Relaxed structures: In3GaSb4

One point defect at a time was put into In3GaSb4: In vacancy (site 2 of 2); Sb vacancy (site 2 of 2); Sb interstitial. The perfect cell has 24 atoms. Its lattice was held, and the atoms relaxed.

In3GaSb4 (C2), relaxed in r2SCAN:
{"group": "C2", "cell": {"a": 18.367, "b": 3.146, "c": 8.209, "beta": 116.32}, "sites": [["Ga", "2a", 0, 0.6266, 0], ["In", "2b", 0, 0.1298, 0.5], ["In", "4c", 0.2464, 0.6294, 0.7463], ["Sb", "4c", 0.1204, 0.3816, 0.8807], ["Sb", "4c", 0.1204, 0.8624, 0.3602]]}

In3GaSb4 (C2), relaxed in PBEsol:
{"group": "C2", "cell": {"a": 18.185, "b": 3.108, "c": 8.139, "beta": 116.21}, "sites": [["Ga", "2a", 0, 0.6305, 0], ["In", "2b", 0, 0.133, 0.5], ["In", "4c", 0.2453, 0.6325, 0.7453], ["Sb", "4c", 0.1204, 0.375, 0.882], ["Sb", "4c", 0.1206, 0.8624, 0.3591]]}

A neutral In vacancy (site 2 of 2) in In3GaSb4 (C2), 24-atom cell, relaxed in r2SCAN:
23
Lattice="3.5713 0 -7.392 0 -9.4379 0 -5.6406 4.7189 -7.2473" pbc="T T T"
Sb -0.96 -2.819 -12
Sb -1.105 0.289 -11.972
Sb -1.18 3.413 -12.041
In -0.171 -6.522 -9.149
In -0.271 -3.446 -9.103
In -0.074 -0.296 -9.116
Sb -3.14 -4.163 -8.264
Sb -3.014 -1.062 -8.272
Sb -2.919 2.052 -8.241
Sb 0.945 -5.78 -6.367
Sb 0.85 -2.667 -6.398
Sb 1.07 0.555 -6.376
In -1.995 -5.015 -5.523
In -1.899 -1.803 -5.49
In -1.798 1.273 -5.536
In 1.786 -4.355 -3.696
In 1.786 -0.56 -3.696
Sb -0.964 -4.43 -2.667
Sb -1.109 -7.538 -2.639
Sb -0.889 -1.306 -2.599
Ga 0 -7.861 0
Ga 0 -5.08 0
Ga 0 -2.265 0

A neutral In vacancy (site 2 of 2) in In3GaSb4 (C2), 24-atom cell, relaxed in PBEsol:
23
Lattice="3.5496 0 -7.3237 0 -9.3239 0 -5.5888 4.662 -7.1719" pbc="T T T"
Sb -1.113 0.345 -11.927
Sb -1.132 3.455 -11.863
Sb -1.205 -2.737 -11.837
In -0.158 -0.391 -9.119
In -0.024 -6.608 -9.035
In -0.207 -3.513 -9.039
Sb -2.999 -1.098 -8.211
Sb -3.012 -4.171 -8.098
Sb -2.932 2.031 -8.14
Sb 0.892 -2.631 -6.355
Sb 0.973 0.491 -6.397
Sb 0.959 -5.76 -6.285
In -2.015 -1.946 -5.461
In -1.832 1.149 -5.457
In -1.882 -5.053 -5.377
In 1.775 -3.886 -3.662
In 1.775 -0.282 -3.662
Sb -0.834 -7.399 -2.658
Sb -0.927 -4.317 -2.568
Sb -0.908 -1.207 -2.633
Ga 0 -8.063 0
Ga 0 -5.114 0
Ga 0 -1.964 0

A neutral Sb vacancy (site 2 of 2) in In3GaSb4 (C2), 24-atom cell, relaxed in r2SCAN:
23
Lattice="3.5713 0 -7.392 0 -9.4379 0 -5.6406 4.7189 -7.2473" pbc="T T T"
Ga -1.999 -0.374 -14.463
Sb -1.238 3.424 -12.171
Sb -1.196 -2.782 -11.935
Sb -1.023 0.334 -11.928
In -3.77 1.245 -10.977
In -3.821 4.415 -10.961
In -0.114 -6.528 -9.31
In -0.402 -3.537 -9.125
In -0.181 -0.376 -9.138
Sb -3.163 -4.265 -8.156
Sb -2.843 2.052 -8.177
Sb -2.964 -1.139 -8.096
Ga 3.548 -7.902 -7.393
Sb 0.94 -5.819 -6.496
Sb 0.878 -2.722 -6.532
Sb 1.009 0.462 -6.508
In -1.935 -5.207 -5.522
In -1.821 1.015 -5.529
In -1.853 -2.166 -5.299
In 1.692 -6.504 -3.654
Sb -0.968 -7.648 -2.706
Sb -0.879 -1.158 -2.568
Ga -0.002 -2.434 -0.11

A neutral Sb vacancy (site 2 of 2) in In3GaSb4 (C2), 24-atom cell, relaxed in PBEsol:
23
Lattice="3.5496 0 -7.3237 0 -9.3239 0 -5.5888 4.662 -7.1719" pbc="T T T"
Ga -1.978 -0.371 -14.37
Sb -1.21 3.449 -12.072
Sb -1.161 -2.704 -11.868
Sb -1.063 0.387 -11.811
In -3.765 4.372 -10.808
In -0.126 -6.471 -9.243
In -0.35 -3.487 -9.077
In -0.186 -0.352 -9.067
Sb -2.823 2.019 -8.09
Sb -3.082 -4.237 -8.012
Sb -2.94 -1.14 -8.023
Ga 3.528 -7.917 -7.344
Sb 0.948 -5.767 -6.47
Sb 0.904 -2.683 -6.48
Sb 0.998 0.439 -6.438
In -1.83 0.965 -5.461
In -1.834 -5.169 -5.314
In -1.816 -2.147 -5.266
In 1.72 -3.446 -3.652
In 1.701 -6.454 -3.642
Sb -0.955 -7.502 -2.685
Sb -0.875 -1.149 -2.547
Ga 0.016 -2.336 -0.111
